Crystal record: VHfNbC3 (P3m1)

This crystal was modelled from VTaNbC3 (P3m1; itself made from TaC by substitution) by replacing Ta by Hf.

Method
Structure relaxed by PBEsol in the program VASP. Relaxed separately: the machine-learned potential MACE-MPA-0.

Computing times, on virtual CPUs of a shared server
Method | k-points | One run
PBEsol (VASP) | 13×13×5 | 99 s on 1 CPU
r2SCAN (VASP) | 13×13×5 | 3.5 min on 1 CPU
MACE-MPA-0 | n/a | under 1 s on 1 CPU
One run is the wall time to compute the 6-atom cell from scratch, at fixed geometry with those k-points, plus any analysis of its bands, orbitals and charges, which differs between methods.

The formation energy's elemental references include diamond-cubic C. The plasma energy is the unscreened one, from the bands' slopes on the Fermi surface, which was sampled on a fine grid of its own, and not on the k-mesh. It is not the plasmon's energy, which is shifted by transitions between bands. Among metals that have been measured, Drude fits to optical data mostly come within 10% of such values for simple and noble metals. They are up to about 40% lower for transition metals and their compounds, and lower still for strongly correlated ones. The mean over directions is a root mean square. Spin-orbit coupling can matter with Hf: in tests on metals with 5d elements, it lowered the plasma energy by 5% typically and 17% at most. The product ρλ of resistivity and mean free path follows from the Fermi surface alone, which was sampled on a fine grid of its own, and not on the k-mesh. It assumes one mean free path λ for all electrons, and gives neither ρ nor λ by itself. The smaller it is, the less resistivity a thin film's or wire's surfaces add. As a guide to real films it is rough: among metals that have been measured, fits to resistivity against thickness match it for some, and are larger for most, at times tenfold. The mean over directions is a harmonic one. Spin-orbit coupling can matter with Hf: in tests on W and Pt, it raised ρλ by 10 to 25%.

Structure
{"space_group": "P3m1 (No. 156)", "abc_angstrom": [3.124, 3.124, 7.546], "angles": [90, 90, 120], "sites": [["C", "1b", 0.3333, 0.6667, 0.8146], ["C", "1a", 0, 0, 0.5143], ["C", "1c", 0.6667, 0.3333, 0.1735], ["V", "1c", 0.6667, 0.3333, 0.6594], ["Nb", "1b", 0.3333, 0.6667, 0.348], ["Hf", "1a", 0, 0, 0.9901]]}

Properties
Property | Method and value
Formation energy (eV/atom) | PBEsol gives −0.695, MACE-MPA-0 gives −0.613
Volume per atom (Å³) | PBEsol gives 10.63, MACE-MPA-0 gives 10.97
Drude plasma energy (mean over directions), in eV | PBEsol gives 3.89
Resistivity times mean free path, ρλ (mean over directions), in 10⁻¹⁶ Ω m² | PBEsol gives 16.0

It has no band gap in PBEsol.

Stability
At 0 K, MACE-MPA-0 finds no imaginary vibration in a supercell of 24 atoms.